Relaxed structures: LuI3

Shear strain was applied to LuI3 between [0001] and [11-20]. The strain is the decrease of the right angle between them, in hundredths of a radian. Only the atoms relaxed in the strained cells.

LuI3 (P63/m), relaxed in HSE06+D3 (VASP):
{"group": "P6_3/m", "cell": {"a": 10.478, "c": 3.932}, "sites": [["I", "6h", 0.1494, 0.7219, 0.75], ["Lu", "2c", "1/3", "2/3", 0.25]]}

LuI3 (P63/m), +1.8% shear strain between [0001] and [11-20], relaxed in HSE06+D3 (VASP):
{"group": "P-1", "cell": {"a": 3.932, "b": 10.48, "c": 10.48, "alpha": 120.0, "beta": 90.52, "gamma": 90.52}, "sites": [["I", "2i", 0.2439, 0.4275, 0.2786], ["I", "2i", 0.2476, 0.7214, 0.1492], ["I", "2i", 0.2587, 0.8508, 0.5724], ["Lu", "2i", 0.2499, 0.3334, 0.6666]]}

LuI3 (P63/m), +1.8% shear strain between [0001] and [11-20], relaxed in rev-vdW-DF2 (VASP):
{"group": "P-1", "cell": {"a": 3.942, "b": 9.846, "c": 9.846, "alpha": 120.0, "beta": 90.52, "gamma": 90.52}, "sites": [["I", "2i", 0.2449, 0.4143, 0.2819], ["I", "2i", 0.2481, 0.718, 0.1327], ["I", "2i", 0.2569, 0.8673, 0.5855], ["Lu", "2i", 0.25, 0.3335, 0.6666]]}

LuI3 (P63/m), +1.8% shear strain between [0001] and [11-20], relaxed in r2SCAN+D3(BJ) (VASP):
{"group": "P-1", "cell": {"a": 3.941, "b": 10.035, "c": 10.035, "alpha": 120.0, "beta": 90.52, "gamma": 90.52}, "sites": [["I", "2i", 0.2447, 0.4186, 0.2811], ["I", "2i", 0.2481, 0.7188, 0.1379], ["I", "2i", 0.2574, 0.8622, 0.5813], ["Lu", "2i", 0.2499, 0.3335, 0.6665]]}

LuI3 (P63/m), +3.6% shear strain between [0001] and [11-20], relaxed in HSE06+D3 (VASP):
{"group": "P-1", "cell": {"a": 3.933, "b": 10.48, "c": 10.48, "alpha": 119.99, "beta": 91.03, "gamma": 91.03}, "sites": [["I", "2i", 0.2379, 0.4273, 0.2786], ["I", "2i", 0.2454, 0.7212, 0.1494], ["I", "2i", 0.2676, 0.8507, 0.5726], ["Lu", "2i", 0.2496, 0.3336, 0.6664]]}

LuI3 (P63/m), +3.6% shear strain between [0001] and [11-20], relaxed in rev-vdW-DF2 (VASP):
{"group": "P-1", "cell": {"a": 3.943, "b": 9.847, "c": 9.847, "alpha": 119.99, "beta": 91.03, "gamma": 91.03}, "sites": [["I", "2i", 0.2399, 0.4136, 0.2819], ["I", "2i", 0.2464, 0.7177, 0.1331], ["I", "2i", 0.2639, 0.867, 0.5856], ["Lu", "2i", 0.2499, 0.3341, 0.6664]]}

LuI3 (P63/m), +3.6% shear strain between [0001] and [11-20], relaxed in r2SCAN+D3(BJ) (VASP):
{"group": "P-1", "cell": {"a": 3.941, "b": 10.035, "c": 10.035, "alpha": 119.99, "beta": 91.03, "gamma": 91.03}, "sites": [["I", "2i", 0.2394, 0.4179, 0.2811], ["I", "2i", 0.2464, 0.7185, 0.1382], ["I", "2i", 0.2651, 0.8618, 0.5813], ["Lu", "2i", 0.2495, 0.3342, 0.6664]]}

LuI3 (P63/m), +5.4% shear strain between [0001] and [11-20], relaxed in HSE06+D3 (VASP):
{"group": "P-1", "cell": {"a": 3.934, "b": 10.481, "c": 10.481, "alpha": 119.98, "beta": 91.55, "gamma": 91.55}, "sites": [["I", "2i", 0.2312, 0.4264, 0.2786], ["I", "2i", 0.2428, 0.721, 0.1501], ["I", "2i", 0.2762, 0.8501, 0.5731], ["Lu", "2i", 0.25, 0.3343, 0.666]]}

LuI3 (P63/m), +5.4% shear strain between [0001] and [11-20], relaxed in rev-vdW-DF2 (VASP):
{"group": "P-1", "cell": {"a": 3.944, "b": 9.847, "c": 9.847, "alpha": 119.98, "beta": 91.55, "gamma": 91.55}, "sites": [["I", "2i", 0.2346, 0.4125, 0.2818], ["I", "2i", 0.2447, 0.7173, 0.1337], ["I", "2i", 0.2713, 0.8665, 0.5857], ["Lu", "2i", 0.2499, 0.3351, 0.6661]]}

LuI3 (P63/m), +5.4% shear strain between [0001] and [11-20], relaxed in r2SCAN+D3(BJ) (VASP):
{"group": "P-1", "cell": {"a": 3.942, "b": 10.035, "c": 10.035, "alpha": 119.98, "beta": 91.55, "gamma": 91.55}, "sites": [["I", "2i", 0.2336, 0.4177, 0.2812], ["I", "2i", 0.2439, 0.7183, 0.1388], ["I", "2i", 0.2724, 0.8618, 0.5819], ["Lu", "2i", 0.2501, 0.3342, 0.6659]]}
